Relaxed structures: Pd2AuBi

In Pd2AuBi, one Bi atom in 8 was replaced by Si, Sb or Pb. All runs used one cell of 32 atoms, in which the atoms and the lattice relaxed.

Pd2AuBi (Fm-3m), relaxed in r2SCAN:
{"group": "Fm-3m", "cell": {"a": 6.631}, "sites": [["Au", "4a", 0, 0, 0], ["Bi", "4b", 0, 0, 0.5], ["Pd", "8c", 0.25, 0.25, 0.25]]}

Pd2AuBi (Fm-3m), relaxed in r2SCAN+SOC:
{"group": "Fm-3m", "cell": {"a": 6.629}, "sites": [["Au", "4a", 0, 0, 0], ["Bi", "4b", 0, 0, 0.5], ["Pd", "8c", 0.25, 0.25, 0.25]]}

Pd2AuBi (Fm-3m), relaxed in HSE06:
{"group": "Fm-3m", "cell": {"a": 6.617}, "sites": [["Au", "4a", 0, 0, 0], ["Bi", "4b", 0, 0, 0.5], ["Pd", "8c", 0.25, 0.25, 0.25]]}

Pd2AuBi (Fm-3m), relaxed in HSE03:
{"group": "Fm-3m", "cell": {"a": 6.624}, "sites": [["Au", "4a", 0, 0, 0], ["Bi", "4b", 0, 0, 0.5], ["Pd", "8c", 0.25, 0.25, 0.25]]}

Si substituting for Bi in Pd2AuBi (Fm-3m), 1 in 8, relaxed in r2SCAN:
{"group": "Fm-3m", "cell": {"a": 13.198}, "sites": [["Au", "8c", 0.25, 0.25, 0.25], ["Au", "24e", 0, 0, 0.2447], ["Bi", "4a", 0, 0, 0], ["Bi", "24d", 0, 0.25, 0.25], ["Pd", "32f", 0.1114, 0.1114, 0.3886], ["Pd", "32f", 0.1262, 0.1262, 0.1262], ["Si", "4b", 0, 0, 0.5]]}

Si substituting for Bi in Pd2AuBi (Fm-3m), 1 in 8, relaxed in PBEsol:
{"group": "Fm-3m", "cell": {"a": 13.077}, "sites": [["Au", "8c", 0.25, 0.25, 0.25], ["Au", "24e", 0, 0, 0.2452], ["Bi", "4a", 0, 0, 0], ["Bi", "24d", 0, 0.25, 0.25], ["Pd", "32f", 0.1123, 0.1123, 0.3877], ["Pd", "32f", 0.1258, 0.1258, 0.1258], ["Si", "4b", 0, 0, 0.5]]}

Si substituting for Bi in Pd2AuBi (Fm-3m), 1 in 8, relaxed in r2SCAN+SOC:
{"group": "Fm-3m", "cell": {"a": 13.194}, "sites": [["Au", "8c", 0.25, 0.25, 0.25], ["Au", "24e", 0, 0, 0.2449], ["Bi", "4a", 0, 0, 0], ["Bi", "24d", 0, 0.25, 0.25], ["Pd", "32f", 0.1111, 0.1111, 0.3889], ["Pd", "32f", 0.1261, 0.1261, 0.1261], ["Si", "4b", 0, 0, 0.5]]}

Si substituting for Bi in Pd2AuBi (Fm-3m), 1 in 8, relaxed in HSE06:
{"group": "Fm-3m", "cell": {"a": 13.167}, "sites": [["Au", "8c", 0.25, 0.25, 0.25], ["Au", "24e", 0, 0, 0.2452], ["Bi", "4a", 0, 0, 0], ["Bi", "24d", 0, 0.25, 0.25], ["Pd", "32f", 0.1124, 0.1124, 0.3876], ["Pd", "32f", 0.1259, 0.1259, 0.1259], ["Si", "4b", 0, 0, 0.5]]}

Sb substituting for Bi in Pd2AuBi (Fm-3m), 1 in 8, relaxed in r2SCAN:
{"group": "Fm-3m", "cell": {"a": 13.24}, "sites": [["Au", "8c", 0.25, 0.25, 0.25], ["Au", "24e", 0, 0, 0.2472], ["Bi", "4a", 0, 0, 0], ["Bi", "24d", 0, 0.25, 0.25], ["Pd", "32f", 0.12, 0.12, 0.38], ["Pd", "32f", 0.1255, 0.1255, 0.1255], ["Sb", "4b", 0, 0, 0.5]]}

Sb substituting for Bi in Pd2AuBi (Fm-3m), 1 in 8, relaxed in PBEsol:
{"group": "Fm-3m", "cell": {"a": 13.12}, "sites": [["Au", "8c", 0.25, 0.25, 0.25], ["Au", "24e", 0, 0, 0.2476], ["Bi", "4a", 0, 0, 0], ["Bi", "24d", 0, 0.25, 0.25], ["Pd", "32f", 0.1204, 0.1204, 0.3796], ["Pd", "32f", 0.1253, 0.1253, 0.1253], ["Sb", "4b", 0, 0, 0.5]]}

Sb substituting for Bi in Pd2AuBi (Fm-3m), 1 in 8, relaxed in r2SCAN+SOC:
{"group": "Fm-3m", "cell": {"a": 13.235}, "sites": [["Au", "8c", 0.25, 0.25, 0.25], ["Au", "24e", 0, 0, 0.2474], ["Bi", "4a", 0, 0, 0], ["Bi", "24d", 0, 0.25, 0.25], ["Pd", "32f", 0.1198, 0.1198, 0.3802], ["Pd", "32f", 0.1254, 0.1254, 0.1254], ["Sb", "4b", 0, 0, 0.5]]}

Sb substituting for Bi in Pd2AuBi (Fm-3m), 1 in 8, relaxed in HSE06:
{"group": "Fm-3m", "cell": {"a": 13.21}, "sites": [["Au", "8c", 0.25, 0.25, 0.25], ["Au", "24e", 0, 0, 0.2476], ["Bi", "4a", 0, 0, 0], ["Bi", "24d", 0, 0.25, 0.25], ["Pd", "32f", 0.1204, 0.1204, 0.3796], ["Pd", "32f", 0.1254, 0.1254, 0.1254], ["Sb", "4b", 0, 0, 0.5]]}

Pb substituting for Bi in Pd2AuBi (Fm-3m), 1 in 8, relaxed in r2SCAN:
{"group": "Fm-3m", "cell": {"a": 13.256}, "sites": [["Au", "8c", 0.25, 0.25, 0.25], ["Au", "24e", 0, 0, 0.2512], ["Bi", "4a", 0, 0, 0], ["Bi", "24d", 0, 0.25, 0.25], ["Pb", "4b", 0, 0, 0.5], ["Pd", "32f", 0.1245, 0.1245, 0.1245], ["Pd", "32f", 0.125, 0.125, 0.375]]}

Pb substituting for Bi in Pd2AuBi (Fm-3m), 1 in 8, relaxed in PBEsol:
{"group": "Fm-3m", "cell": {"a": 13.135}, "sites": [["Au", "8c", 0.25, 0.25, 0.25], ["Au", "24e", 0, 0, 0.2508], ["Bi", "4a", 0, 0, 0], ["Bi", "24d", 0, 0.25, 0.25], ["Pb", "4b", 0, 0, 0.5], ["Pd", "32f", 0.1246, 0.1246, 0.1246], ["Pd", "32f", 0.1248, 0.1248, 0.3752]]}

Pb substituting for Bi in Pd2AuBi (Fm-3m), 1 in 8, relaxed in r2SCAN+SOC:
{"group": "Fm-3m", "cell": {"a": 13.248}, "sites": [["Au", "8c", 0.25, 0.25, 0.25], ["Au", "24e", 0, 0, 0.2511], ["Bi", "4a", 0, 0, 0], ["Bi", "24d", 0, 0.25, 0.25], ["Pb", "4b", 0, 0, 0.5], ["Pd", "32f", 0.1244, 0.1244, 0.1244], ["Pd", "32f", 0.1246, 0.1246, 0.3754]]}

Pb substituting for Bi in Pd2AuBi (Fm-3m), 1 in 8, relaxed in HSE06:
{"group": "Fm-3m", "cell": {"a": 13.231}, "sites": [["Au", "8c", 0.25, 0.25, 0.25], ["Au", "24e", 0, 0, 0.251], ["Bi", "4a", 0, 0, 0], ["Bi", "24d", 0, 0.25, 0.25], ["Pb", "4b", 0, 0, 0.5], ["Pd", "32f", 0.1245, 0.1245, 0.1245], ["Pd", "32f", 0.1251, 0.1251, 0.3749]]}

Pb substituting for Bi in Pd2AuBi (Fm-3m), 1 in 8, relaxed in HSE03:
{"group": "Fm-3m", "cell": {"a": 13.244}, "sites": [["Au", "8c", 0.25, 0.25, 0.25], ["Au", "24e", 0, 0, 0.251], ["Bi", "4a", 0, 0, 0], ["Bi", "24d", 0, 0.25, 0.25], ["Pb", "4b", 0, 0, 0.5], ["Pd", "32f", 0.1245, 0.1245, 0.1245], ["Pd", "32f", 0.1251, 0.1251, 0.3749]]}
